Relaxed structures: BaSrNF

In BaSrNF, every Ba atom was replaced by Ca, Cd, Eu or Pb. Each began in the structure of BaSrNF, and the atoms and the lattice relaxed within its symmetry.

BaSrNF (R3m), relaxed in PBEsol (VASP):
{"group": "R3m", "cell": {"a": 3.836, "c": 19.391}, "sites": [["Ba", "3a", 0, 0, 0.2378], ["F", "3a", 0, 0, 0.012], ["N", "3a", 0, 0, 0.4949], ["Sr", "3a", 0, 0, 0.7554]]}

PbSrNF (R3m), held on the lattice of BaSrNF, relaxed in PBEsol (VASP):
{"group": "R3m", "cell": {"a": 3.836, "c": 19.389}, "sites": [["F", "3a", 0, 0, 0.031], ["N", "3a", 0, 0, 0.4952], ["Pb", "3a", 0, 0, 0.2242], ["Sr", "3a", 0, 0, 0.7496]]}
